Computed properties of Sc2Cd2C (R-3m)

Sc2Cd2C was modelled from Sc2Ag2C (R-3m) by replacing Ag by Cd.

We optimised the atoms and lattice with plane-wave r2SCAN, keeping the symmetry. For comparison we relaxed it with PBEsol.

Computing times, on virtual CPUs of a shared AMD EPYC server
Method | k-points | One run
r2SCAN | 13×13×13 | 1.7 min on 1 CPU
PBEsol | 13×13×13 | 59 s on 1 CPU
r2SCAN+D3(BJ)+SOC | 13×13×13 | 2.3 min on 2 CPUs
HSE06 | 11×11×11 | 34 s on 12 CPUs
One run is the wall time to compute the 5-atom cell from scratch, at fixed geometry with those k-points, plus any analysis of its bands, orbitals and charges, which differs between methods.

The formation energy's elemental references include diamond-cubic C. The plasma energy is the unscreened one, from the bands' slopes on the Fermi surface, which was sampled on a fine grid of its own, and not on the k-mesh. It is not the plasmon's energy, which is shifted by transitions between bands. Among metals that have been measured, Drude fits to optical data mostly come within 10% of such values for simple and noble metals. They are up to about 40% lower for transition metals and their compounds, and lower still for strongly correlated ones. The mean over directions is a root mean square. The product ρλ of resistivity and mean free path follows from the Fermi surface alone, which was sampled on a fine grid of its own, and not on the k-mesh. It assumes one mean free path λ for all electrons, and gives neither ρ nor λ by itself. The smaller it is, the less resistivity a thin film's or wire's surfaces add. As a guide to real films it is rough: among metals that have been measured, fits to resistivity against thickness match it for some, and are larger for most, at times tenfold. The mean over directions is a harmonic one.

data_Sc2Cd2C
_symmetry_space_group_name_H-M 'R-3m'
_symmetry_Int_Tables_number 166
_cell_length_a 3.299
_cell_length_b 3.299
_cell_length_c 30.226
_cell_angle_alpha 90
_cell_angle_beta 90
_cell_angle_gamma 120
loop_
_atom_site_label
_atom_site_fract_x
_atom_site_fract_y
_atom_site_fract_z
C1 0 0 0
Sc1 0 0 0.3739
Cd1 0 0 0.1261

Property | Method and value
Formation energy (eV/atom) | r2SCAN gives −0.461, PBEsol gives −0.392
Volume per atom (Å³) | r2SCAN gives 18.99, PBEsol gives 18.41
Drude plasma energy (mean over directions), in eV | r2SCAN gives 4.17, PBEsol gives 4.10
Resistivity times mean free path, ρλ (mean over directions), in 10⁻¹⁶ Ω m² | r2SCAN gives 15.1, PBEsol gives 14.7

It has no band gap in r2SCAN, and the states at the Fermi level are mainly Sc d. It has none in HSE06 either.

At 0 K, PBEsol finds no imaginary vibration in a supercell of 625 atoms.